Relaxed structures: Pt8Ge3Si5

Shear strain was applied to Pt8Ge3Si5 between [010] and [100]. The strain is the decrease of the right angle between them, in hundredths of a radian. Indices refer to the conventional cell of the ordered crystal (Pm). Only the atoms relaxed in the strained cells.

Pt8Ge3Si5 (Pm), +1.5% shear strain between [010] and [100], relaxed in LDA (GPAW):
16
Lattice="0.0421 5.6083 -0.0028 3.6131 0.0271 0 -0.0004 -0.0461 -11.9369" pbc="T T T"
Ge 1.827 1.753 -11.415
Pt 0.045 5.538 -10.712
Pt 0.022 2.772 -10.022
Si 1.849 4.556 -9.435
Si 3.609 1.012 -8.44
Pt 1.833 2.777 -7.832
Pt 1.797 0.04 -7.129
Ge 3.637 3.828 -6.484
Si 1.831 1.785 -5.46
Pt 3.601 0.013 -4.771
Pt 0.03 2.756 -4.142
Si 1.843 4.594 -3.5
Si 3.611 1.043 -2.488
Pt 1.836 2.793 -1.938
Pt 1.799 0.028 -1.214
Ge 3.64 3.846 -0.533

Pt8Ge3Si5 (Pm), +3% shear strain between [010] and [100], relaxed in LDA (GPAW):
16
Lattice="0.0842 5.6083 -0.0028 3.6131 0.0542 0 -0.0008 -0.0461 -11.9369" pbc="T T T"
Ge 1.847 1.769 -11.416
Pt 0.089 5.536 -10.712
Pt 0.043 2.77 -10.021
Si 1.892 4.572 -9.434
Si 3.606 1.036 -8.441
Pt 1.859 2.793 -7.833
Pt 1.788 0.056 -7.128
Ge 3.661 3.853 -6.483
Si 1.854 1.802 -5.462
Pt 3.591 0.038 -4.771
Pt 0.058 2.754 -4.141
Si 1.879 4.608 -3.5
Si 3.609 1.066 -2.49
Pt 1.866 2.809 -1.938
Pt 1.792 0.043 -1.213
Ge 3.667 3.872 -0.532

Pt8Ge3Si5 (Pm), +4.5% shear strain between [010] and [100], relaxed in LDA (GPAW):
16
Lattice="0.1262 5.6083 -0.0028 3.6131 0.0813 0 -0.0012 -0.0461 -11.9369" pbc="T T T"
Ge 1.866 1.785 -11.418
Pt 0.134 5.533 -10.714
Pt 0.063 2.766 -10.02
Si 1.935 4.59 -9.433
Si 3.602 1.058 -8.443
Pt 1.885 2.81 -7.834
Pt 1.78 0.073 -7.125
Ge 3.685 3.878 -6.483
Si 1.878 1.821 -5.464
Pt 3.707 5.669 -4.775
Pt 0.086 2.751 -4.139
Si 1.917 4.624 -3.499
Si 3.607 1.087 -2.492
Pt 1.895 2.827 -1.938
Pt 1.785 0.06 -1.211
Ge 3.695 3.898 -0.532
